Relaxed structures: TiV5Sb2

In TiV5Sb2, every V atom was replaced by Nb, Mo or W. Each began in the structure of TiV5Sb2, and the atoms and the lattice relaxed within its symmetry.

TiV5Sb2 (P-4m2), relaxed in optB86b-vdW (VASP):
{"group": "P-4m2", "cell": {"a": 4.957, "c": 4.944}, "sites": [["Sb", "2g", 0, 0.5, 0.2519], ["Ti", "1a", 0, 0, 0], ["V", "1d", 0, 0, 0.5], ["V", "4k", 0.2503, 0.5, 0.7494]]}

TiV5Sb2 (P-4m2), relaxed in SG4 (VASP):
{"group": "P-4m2", "cell": {"a": 4.929, "c": 4.915}, "sites": [["Sb", "2g", 0, 0.5, 0.2519], ["Ti", "1a", 0, 0, 0], ["V", "1d", 0, 0, 0.5], ["V", "4k", 0.2504, 0.5, 0.7494]]}

TiV5Sb2 (P-4m2), relaxed in r2SCAN+SOC (our DFT code):
{"group": "P-4m2", "cell": {"a": 4.959, "c": 4.944}, "sites": [["Sb", "2g", 0, 0.5, 0.2517], ["Ti", "1a", 0, 0, 0], ["V", "1d", 0, 0, 0.5], ["V", "4k", 0.2508, 0.5, 0.7493]]}

TiV5Sb2 (P-4m2), relaxed in HSEsol (our DFT code):
{"group": "P-4m2", "cell": {"a": 4.889, "c": 4.886}, "sites": [["Sb", "2g", 0, 0.5, 0.2517], ["Ti", "1a", 0, 0, 0], ["V", "1d", 0, 0, 0.5], ["V", "4k", 0.2497, 0.5, 0.7498]]}

TiV5Sb2 (P-4m2), relaxed in HSE06 (our DFT code):
{"group": "P-4m2", "cell": {"a": 4.93, "c": 4.928}, "sites": [["Sb", "2g", 0, 0.5, 0.2519], ["Ti", "1a", 0, 0, 0], ["V", "1d", 0, 0, 0.5], ["V", "4k", 0.2498, 0.5, 0.7503]]}

TiNb5Sb2 (P-4m2), relaxed in PBEsol (our DFT code):
{"group": "P-4m2", "cell": {"a": 5.232, "c": 5.207}, "sites": [["Nb", "1d", 0, 0, 0.5], ["Nb", "4k", 0.2496, 0.5, 0.7455], ["Sb", "2g", 0, 0.5, 0.2431], ["Ti", "1a", 0, 0, 0]]}

TiNb5Sb2 (P-4m2), relaxed in SG4 (VASP):
{"group": "P-4m2", "cell": {"a": 5.232, "c": 5.207}, "sites": [["Nb", "1d", 0, 0, 0.5], ["Nb", "4k", 0.2497, 0.5, 0.7456], ["Sb", "2g", 0, 0.5, 0.2434], ["Ti", "1a", 0, 0, 0]]}

TiNb5Sb2 (P-4m2), relaxed in r2SCAN+SOC (our DFT code):
{"group": "P-4m2", "cell": {"a": 5.278, "c": 5.249}, "sites": [["Nb", "1d", 0, 0, 0.5], ["Nb", "4k", 0.2496, 0.5, 0.7454], ["Sb", "2g", 0, 0.5, 0.243], ["Ti", "1a", 0, 0, 0]]}

TiNb5Sb2 (P-4m2), relaxed in HSEsol (our DFT code):
{"group": "P-4m2", "cell": {"a": 5.218, "c": 5.185}, "sites": [["Nb", "1d", 0, 0, 0.5], ["Nb", "4k", 0.2491, 0.5, 0.7458], ["Sb", "2g", 0, 0.5, 0.2429], ["Ti", "1a", 0, 0, 0]]}

TiNb5Sb2 (P-4m2), relaxed in HSE06 (our DFT code):
{"group": "P-4m2", "cell": {"a": 5.256, "c": 5.221}, "sites": [["Nb", "1d", 0, 0, 0.5], ["Nb", "4k", 0.2491, 0.5, 0.7458], ["Sb", "2g", 0, 0.5, 0.2429], ["Ti", "1a", 0, 0, 0]]}

TiMo5Sb2 (P-4m2), relaxed in PBEsol (our DFT code):
{"group": "P-4m2", "cell": {"a": 5.078, "c": 5.016}, "sites": [["Mo", "1d", 0, 0, 0.5], ["Mo", "4k", 0.2516, 0.5, 0.7496], ["Sb", "2g", 0, 0.5, 0.2484], ["Ti", "1a", 0, 0, 0]]}

TiMo5Sb2 (P-4m2), relaxed in SG4 (VASP):
{"group": "P-4m2", "cell": {"a": 5.081, "c": 5.019}, "sites": [["Mo", "1d", 0, 0, 0.5], ["Mo", "4k", 0.2515, 0.5, 0.7496], ["Sb", "2g", 0, 0.5, 0.2485], ["Ti", "1a", 0, 0, 0]]}

TiMo5Sb2 (P-4m2), relaxed in r2SCAN+SOC (our DFT code):
{"group": "P-4m2", "cell": {"a": 5.11, "c": 5.048}, "sites": [["Mo", "1d", 0, 0, 0.5], ["Mo", "4k", 0.2516, 0.5, 0.7502], ["Sb", "2g", 0, 0.5, 0.2491], ["Ti", "1a", 0, 0, 0]]}

TiMo5Sb2 (P-4m2), relaxed in HSEsol (our DFT code):
{"group": "P-4m2", "cell": {"a": 5.048, "c": 4.988}, "sites": [["Mo", "1d", 0, 0, 0.5], ["Mo", "4k", 0.2514, 0.5, 0.7502], ["Sb", "2g", 0, 0.5, 0.2495], ["Ti", "1a", 0, 0, 0]]}

TiMo5Sb2 (P-4m2), relaxed in HSE06 (our DFT code):
{"group": "P-4m2", "cell": {"a": 5.08, "c": 5.022}, "sites": [["Mo", "1d", 0, 0, 0.5], ["Mo", "4k", 0.2513, 0.5, 0.7505], ["Sb", "2g", 0, 0.5, 0.25], ["Ti", "1a", 0, 0, 0]]}

TiW5Sb2 (P-4m2), relaxed in PBEsol (our DFT code):
{"group": "P-4m2", "cell": {"a": 5.105, "c": 5.033}, "sites": [["Sb", "2g", 0, 0.5, 0.2437], ["Ti", "1a", 0, 0, 0], ["W", "1d", 0, 0, 0.5], ["W", "4k", 0.251, 0.5, 0.7466]]}

TiW5Sb2 (P-4m2), relaxed in optB86b-vdW (VASP):
{"group": "P-4m2", "cell": {"a": 5.126, "c": 5.064}, "sites": [["Sb", "2g", 0, 0.5, 0.2436], ["Ti", "1a", 0, 0, 0], ["W", "1d", 0, 0, 0.5], ["W", "4k", 0.251, 0.5, 0.7466]]}

TiW5Sb2 (P-4m2), relaxed in SG4 (VASP):
{"group": "P-4m2", "cell": {"a": 5.11, "c": 5.037}, "sites": [["Sb", "2g", 0, 0.5, 0.2438], ["Ti", "1a", 0, 0, 0], ["W", "1d", 0, 0, 0.5], ["W", "4k", 0.251, 0.5, 0.7467]]}

TiW5Sb2 (P-4m2), relaxed in r2SCAN+SOC (our DFT code):
{"group": "P-4m2", "cell": {"a": 5.126, "c": 5.057}, "sites": [["Sb", "2g", 0, 0.5, 0.2445], ["Ti", "1a", 0, 0, 0], ["W", "1d", 0, 0, 0.5], ["W", "4k", 0.251, 0.5, 0.7472]]}

TiW5Sb2 (P-4m2), relaxed in HSEsol (our DFT code):
{"group": "P-4m2", "cell": {"a": 5.076, "c": 5.015}, "sites": [["Sb", "2g", 0, 0.5, 0.2448], ["Ti", "1a", 0, 0, 0], ["W", "1d", 0, 0, 0.5], ["W", "4k", 0.2513, 0.5, 0.7474]]}

TiW5Sb2 (P-4m2), relaxed in HSE06 (our DFT code):
{"group": "P-4m2", "cell": {"a": 5.108, "c": 5.047}, "sites": [["Sb", "2g", 0, 0.5, 0.245], ["Ti", "1a", 0, 0, 0], ["W", "1d", 0, 0, 0.5], ["W", "4k", 0.2513, 0.5, 0.7475]]}

TiMo5Sb2 (P-4m2), held on the lattice of TiV5Sb2, relaxed in r2SCAN (our DFT code):
{"group": "P-4m2", "cell": {"a": 4.959, "c": 4.948}, "sites": [["Mo", "1d", 0, 0, 0.5], ["Mo", "4k", 0.2508, 0.5, 0.75], ["Sb", "2g", 0, 0.5, 0.2482], ["Ti", "1a", 0, 0, 0]]}

TiMo5Sb2 (P-4m2), held on the lattice of TiV5Sb2, relaxed in PBEsol (our DFT code):
{"group": "P-4m2", "cell": {"a": 4.923, "c": 4.906}, "sites": [["Mo", "1d", 0, 0, 0.5], ["Mo", "4k", 0.2506, 0.5, 0.7496], ["Sb", "2g", 0, 0.5, 0.2476], ["Ti", "1a", 0, 0, 0]]}

TiMo5Sb2 (P-4m2), held on the lattice of TiV5Sb2, relaxed in SG4 (VASP):
{"group": "P-4m2", "cell": {"a": 4.929, "c": 4.915}, "sites": [["Mo", "1d", 0, 0, 0.5], ["Mo", "4k", 0.2506, 0.5, 0.7496], ["Sb", "2g", 0, 0.5, 0.2477], ["Ti", "1a", 0, 0, 0]]}

TiMo5Sb2 (P-4m2), held on the lattice of TiV5Sb2, relaxed in r2SCAN+SOC (our DFT code):
{"group": "P-4m2", "cell": {"a": 4.96, "c": 4.944}, "sites": [["Mo", "1d", 0, 0, 0.5], ["Mo", "4k", 0.2507, 0.5, 0.75], ["Sb", "2g", 0, 0.5, 0.2482], ["Ti", "1a", 0, 0, 0]]}

TiMo5Sb2 (P-4m2), held on the lattice of TiV5Sb2, relaxed in HSEsol (our DFT code):
{"group": "P-4m2", "cell": {"a": 4.889, "c": 4.887}, "sites": [["Mo", "1d", 0, 0, 0.5], ["Mo", "4k", 0.2503, 0.5, 0.75], ["Sb", "2g", 0, 0.5, 0.2484], ["Ti", "1a", 0, 0, 0]]}

TiMo5Sb2 (P-4m2), held on the lattice of TiV5Sb2, relaxed in HSE06 (our DFT code):
{"group": "P-4m2", "cell": {"a": 4.929, "c": 4.93}, "sites": [["Mo", "1d", 0, 0, 0.5], ["Mo", "4k", 0.2503, 0.5, 0.7503], ["Sb", "2g", 0, 0.5, 0.2489], ["Ti", "1a", 0, 0, 0]]}
